Relaxed structures: Mg3ZnO4

In Mg3ZnO4, one Zn atom in 4 was replaced by Ga, In or Au. All runs used one cell of 32 atoms, in which the atoms and the lattice relaxed.

Ga substituting for Zn in Mg3ZnO4 (P3m1), 1 in 4, relaxed in r2SCAN (VASP):
{"group": "P3m1", "cell": {"a": 6.499, "c": 10.443}, "sites": [["Ga", "1a", 0, 0, 0.2198], ["Mg", "1a", 0, 0, 0.72], ["Mg", "1b", "1/3", "2/3", 0.4705], ["Mg", "1c", "2/3", "1/3", 0.9693], ["Mg", "3d", 0.1676, 0.3353, 0.9695], ["Mg", "3d", 0.3338, 0.1669, 0.4718], ["Mg", "3d", 0.5001, 0.0002, 0.7221], ["O", "1a", 0, 0, 0.0363], ["O", "1a", 0, 0, 0.5305], ["O", "1b", "1/3", "2/3", 0.2815], ["O", "1c", "2/3", "1/3", 0.7806], ["O", "3d", 0.1658, 0.3316, 0.7815], ["O", "3d", 0.3195, 0.1598, 0.2795], ["O", "3d", 0.5001, 0.0002, 0.0253], ["O", "3d", 0.5001, 0.0003, 0.5314], ["Zn", "3d", 0.0027, 0.5013, 0.2161]]}

Ga substituting for Zn in Mg3ZnO4 (P3m1), 1 in 4, relaxed in PBE (VASP):
{"group": "P3m1", "cell": {"a": 6.571, "c": 10.572}, "sites": [["Ga", "1a", 0, 0, 0.2196], ["Mg", "1a", 0, 0, 0.7202], ["Mg", "1b", "1/3", "2/3", 0.471], ["Mg", "1c", "2/3", "1/3", 0.9689], ["Mg", "3d", 0.1677, 0.3354, 0.9692], ["Mg", "3d", 0.3336, 0.1668, 0.4722], ["Mg", "3d", 0.5001, 0.0003, 0.722], ["O", "1a", 0, 0, 0.0363], ["O", "1a", 0, 0, 0.5309], ["O", "1b", "1/3", "2/3", 0.2821], ["O", "1c", "2/3", "1/3", 0.7807], ["O", "3d", 0.1658, 0.3317, 0.7816], ["O", "3d", 0.3195, 0.1598, 0.2798], ["O", "3d", 0.5001, 0.0002, 0.0249], ["O", "3d", 0.5002, 0.0004, 0.5316], ["Zn", "3d", 0.0034, 0.5017, 0.2154]]}

In substituting for Zn in Mg3ZnO4 (P3m1), 1 in 4, spin-polarized, relaxed in r2SCAN (VASP):
{"group": "P3m1", "cell": {"a": 6.531, "c": 10.537}, "sites": [["In", "1a", 0, 0, 0.2179], ["Mg", "1a", 0, 0, 0.7213], ["Mg", "1b", "1/3", "2/3", 0.4721], ["Mg", "1c", "2/3", "1/3", 0.9694], ["Mg", "3d", 0.1689, 0.3377, 0.9651], ["Mg", "3d", 0.3374, 0.1687, 0.4754], ["Mg", "3d", 0.5001, 0.0002, 0.7219], ["O", "1a", 0, 0, 0.0144], ["O", "1a", 0, 0, 0.5304], ["O", "1b", "1/3", "2/3", 0.2828], ["O", "1c", "2/3", "1/3", 0.7815], ["O", "3d", 0.0006, 0.5003, 0.0252], ["O", "3d", 0.0009, 0.5005, 0.5341], ["O", "3d", 0.167, 0.334, 0.779], ["O", "3d", 0.35, 0.175, 0.2869], ["Zn", "3d", 0.0039, 0.5019, 0.2158]]}

In substituting for Zn in Mg3ZnO4 (P3m1), 1 in 4, spin-polarized, relaxed in PBE (VASP):
{"group": "P3m1", "cell": {"a": 6.604, "c": 10.663}, "sites": [["In", "1a", 0, 0, 0.218], ["Mg", "1a", 0, 0, 0.7214], ["Mg", "1b", "1/3", "2/3", 0.4723], ["Mg", "1c", "2/3", "1/3", 0.9692], ["Mg", "3d", 0.1688, 0.3377, 0.9651], ["Mg", "3d", 0.3372, 0.1686, 0.4756], ["Mg", "3d", 0.5001, 0.0002, 0.7219], ["O", "1a", 0, 0, 0.0151], ["O", "1a", 0, 0, 0.5308], ["O", "1b", "1/3", "2/3", 0.2832], ["O", "1c", "2/3", "1/3", 0.7815], ["O", "3d", 0.0006, 0.5003, 0.0247], ["O", "3d", 0.0008, 0.5004, 0.5342], ["O", "3d", 0.1669, 0.3339, 0.7792], ["O", "3d", 0.3493, 0.1747, 0.2869], ["Zn", "3d", 0.0043, 0.5022, 0.2152]]}

Au substituting for Zn in Mg3ZnO4 (P3m1), 1 in 4, spin-polarized, relaxed in r2SCAN (VASP):
{"group": "P3m1", "cell": {"a": 6.499, "c": 10.556}, "sites": [["Au", "1a", 0, 0, 0.1964], ["Mg", "1a", 0, 0, 0.7283], ["Mg", "1b", "1/3", "2/3", 0.4724], ["Mg", "1c", "2/3", "1/3", 0.9703], ["Mg", "3d", 0.0001, 0.5, 0.7206], ["Mg", "3d", 0.1703, 0.3407, 0.9657], ["Mg", "3d", 0.3331, 0.1666, 0.4758], ["O", "1a", 0, 0, 0.5369], ["O", "1a", 0, 0, 0.9917], ["O", "1b", "1/3", "2/3", 0.2835], ["O", "1c", "2/3", "1/3", 0.7827], ["O", "3d", 0.0003, 0.5001, 0.029], ["O", "3d", 0.0011, 0.5005, 0.5337], ["O", "3d", 0.1694, 0.3387, 0.7798], ["O", "3d", 0.3571, 0.1786, 0.29], ["Zn", "3d", 0.003, 0.5015, 0.218]]}

Au substituting for Zn in Mg3ZnO4 (P3m1), 1 in 4, spin-polarized, relaxed in PBE (VASP):
{"group": "P3m1", "cell": {"a": 6.575, "c": 10.674}, "sites": [["Au", "1a", 0, 0, 0.1975], ["Mg", "1a", 0, 0, 0.7279], ["Mg", "1b", "1/3", "2/3", 0.4726], ["Mg", "1c", "2/3", "1/3", 0.9701], ["Mg", "3d", 0.0002, 0.5001, 0.7209], ["Mg", "3d", 0.1701, 0.3402, 0.9658], ["Mg", "3d", 0.3334, 0.1667, 0.4761], ["O", "1a", 0, 0, 0.5366], ["O", "1a", 0, 0, 0.9928], ["O", "1b", "1/3", "2/3", 0.2836], ["O", "1c", "2/3", "1/3", 0.7826], ["O", "3d", 0.0002, 0.5001, 0.028], ["O", "3d", 0.0012, 0.5006, 0.534], ["O", "3d", 0.1691, 0.3383, 0.7798], ["O", "3d", 0.357, 0.1785, 0.2901], ["Zn", "3d", 0.0029, 0.5014, 0.2174]]}
